Trigonal Al5PAsSb3 from first principles

Al5PAsSb3 was built from In5PAsSb3 (R3m; itself made from InSb by substitution) by replacing In by Al.

How was it computed?
We optimised the atoms and lattice with plane-wave PBEsol in VASP, keeping the symmetry. We then ran r2SCAN (VASP) on the result. For comparison we relaxed it with the machine-learned potential PET-OMat-S.

Computing times, on virtual CPUs of a shared server
Method | k-points | One run
PBEsol (VASP) | 8×8×8 | 4 min on 2 CPUs
r2SCAN (VASP) | 8×8×8 | 24 min on 2 CPUs
PET-OMat-S | n/a | under 1 s on 1 CPU
One run is the wall time to compute the 10-atom cell from scratch, at fixed geometry with those k-points, plus any analysis of its bands, orbitals and charges, which differs between methods.

The formation energy's elemental references include orthorhombic P.

Where are the atoms?
The crystal is trigonal (R3m). Its primitive cell in extended XYZ format, in Å:
10
Lattice="2.0958 3.63 0 -2.0958 3.63 0 0 -2.42 17.1728" pbc="T T T"
P 0 2.42 0.889
As 0 0 7.657
Al 0 0 0.244
Al 0 2.42 13.767
Al 0 0 10.123
Al 0 4.84 6.919
Al 0 2.42 3.263
Sb 0 4.84 14.753
Sb 0 2.42 11.111
Sb 0 4.84 4.258

What is known of its stability?
At 0 K, PET-OMat-S finds no imaginary vibration in a supercell of 40 atoms.

What does the calculation predict?
Property | Method and value
Band gap (eV) | PBEsol gives 0.30, r2SCAN gives 0.74
Formation energy (eV/atom) | PBEsol gives −0.208, PET-OMat-S gives −0.251
Volume per atom (Å³) | PBEsol gives 26.13, PET-OMat-S gives 26.86
Bulk modulus (GPa) | PET-OMat-S gives 56
Harmonic-mean electron mass (m_e) | PBEsol gives 0.124, r2SCAN gives 0.169
Harmonic-mean hole mass (m_e) | PBEsol gives 0.21, r2SCAN gives 0.25

In PBEsol the gap is direct; the valence edge is mainly Sb p; the conduction edge is mainly Al s and P s.